Relaxed structures: CsKPtF6

A uniaxial stress strained CsKPtF6 along [111]. Positive strain is tensile. The atoms and the rest of the lattice relaxed, so that the only stress is the imposed one.

CsKPtF6 (F-43m), +1% uniaxial strain along [111], relaxed in PBEsol (VASP):
{"group": "R3m", "cell": {"a": 6.135, "c": 15.228}, "sites": [["Cs", "3a", 0, 0, 0.2488], ["F", "9b", 0.0334, 0.5167, 0.741], ["F", "9b", 0.1833, 0.3666, 0.593], ["K", "3a", 0, 0, 0.7488], ["Pt", "3a", 0, 0, 0.0003]]}

CsKPtF6 (F-43m), +2% uniaxial strain along [111], relaxed in PBEsol (VASP):
{"group": "R3m", "cell": {"a": 6.119, "c": 15.378}, "sites": [["Cs", "3a", 0, 0, 0.2473], ["F", "9b", 0.0318, 0.5159, 0.7409], ["F", "9b", 0.1821, 0.3642, 0.5955], ["K", "3a", 0, 0, 0.7421], ["Pt", "3a", 0, 0, 0.0013]]}

CsKPtF6 (F-43m), +3% uniaxial strain along [111], relaxed in PBEsol (VASP):
{"group": "R3m", "cell": {"a": 6.104, "c": 15.529}, "sites": [["Cs", "3a", 0, 0, 0.754], ["F", "9b", 0.0295, 0.5147, 0.7361], ["F", "9b", 0.1821, 0.3641, 0.5927], ["K", "3a", 0, 0, 0.2615], ["Pt", "3a", 0, 0, 0.998]]}

CsKPtF6 (F-43m), +3% uniaxial strain along [111], other dimensions held, relaxed in PBEsol (VASP):
{"group": "R3m", "cell": {"a": 6.155, "c": 15.529}, "sites": [["Cs", "3a", 0, 0, 0.7533], ["F", "9b", 0.0313, 0.5157, 0.7357], ["F", "9b", 0.1831, 0.3663, 0.5927], ["K", "3a", 0, 0, 0.2636], ["Pt", "3a", 0, 0, 0.9978]]}
